Relaxed structures: PbSe2

In PbSe2, one Pb atom in 8 was replaced by Ti or Mn. All runs used one cell of 24 atoms, in which the atoms and the lattice relaxed.

Ti substituting for Pb in PbSe2 (I4/mcm), 1 in 8, relaxed in r2SCAN (VASP):
{"group": "I422", "cell": {"a": 9.036, "c": 15.355}, "sites": [["Pb", "2a", 0, 0, 0], ["Pb", "4c", 0, 0.5, 0], ["Pb", "4d", 0, 0.5, 0.25], ["Pb", "4e", 0, 0, 0.2484], ["Se", "16k", 0.1153, 0.2148, 0.3906], ["Se", "16k", 0.1153, 0.255, 0.8762], ["Ti", "2b", 0, 0, 0.5]]}

Ti substituting for Pb in PbSe2 (I4/mcm), 1 in 8, relaxed in PBEsol (VASP):
{"group": "I422", "cell": {"a": 8.904, "c": 15.194}, "sites": [["Pb", "2a", 0, 0, 0], ["Pb", "4c", 0, 0.5, 0], ["Pb", "4d", 0, 0.5, 0.25], ["Pb", "4e", 0, 0, 0.2465], ["Se", "16k", 0.1107, 0.2141, 0.3915], ["Se", "16k", 0.1137, 0.253, 0.8763], ["Ti", "2b", 0, 0, 0.5]]}

Ti substituting for Pb in PbSe2 (I4/mcm), 1 in 8, relaxed in rMS-RPBEl (VASP):
{"group": "I422", "cell": {"a": 9.062, "c": 15.455}, "sites": [["Pb", "2a", 0, 0, 0], ["Pb", "4c", 0, 0.5, 0], ["Pb", "4d", 0, 0.5, 0.25], ["Pb", "4e", 0, 0, 0.2479], ["Se", "16k", 0.1147, 0.2121, 0.3907], ["Se", "16k", 0.1153, 0.2555, 0.8766], ["Ti", "2b", 0, 0, 0.5]]}

Mn substituting for Pb in PbSe2 (I4/mcm), 1 in 8, spin-polarized, relaxed in r2SCAN (VASP):
{"group": "I422", "cell": {"a": 9.067, "c": 15.455}, "sites": [["Mn", "2b", 0, 0, 0.5], ["Pb", "2a", 0, 0, 0], ["Pb", "4c", 0, 0.5, 0], ["Pb", "4d", 0, 0.5, 0.25], ["Pb", "4e", 0, 0, 0.2508], ["Se", "16k", 0.118, 0.2514, 0.8762], ["Se", "16k", 0.1196, 0.2294, 0.3825]]}

Mn substituting for Pb in PbSe2 (I4/mcm), 1 in 8, spin-polarized, relaxed in PBEsol (VASP):
{"group": "I422", "cell": {"a": 8.893, "c": 15.399}, "sites": [["Mn", "2b", 0, 0, 0.5], ["Pb", "2a", 0, 0, 0], ["Pb", "4c", 0, 0.5, 0], ["Pb", "4d", 0, 0.5, 0.25], ["Pb", "4e", 0, 0, 0.2469], ["Se", "16k", 0.1133, 0.2509, 0.8765], ["Se", "16k", 0.1168, 0.2192, 0.3849]]}

Mn substituting for Pb in PbSe2 (I4/mcm), 1 in 8, spin-polarized, relaxed in rMS-RPBEl (VASP):
{"group": "I422", "cell": {"a": 9.082, "c": 15.628}, "sites": [["Mn", "2b", 0, 0, 0.5], ["Pb", "2a", 0, 0, 0], ["Pb", "4c", 0, 0.5, 0], ["Pb", "4d", 0, 0.5, 0.25], ["Pb", "4e", 0, 0, 0.2497], ["Se", "16k", 0.1158, 0.2523, 0.8765], ["Se", "16k", 0.1205, 0.2245, 0.3825]]}
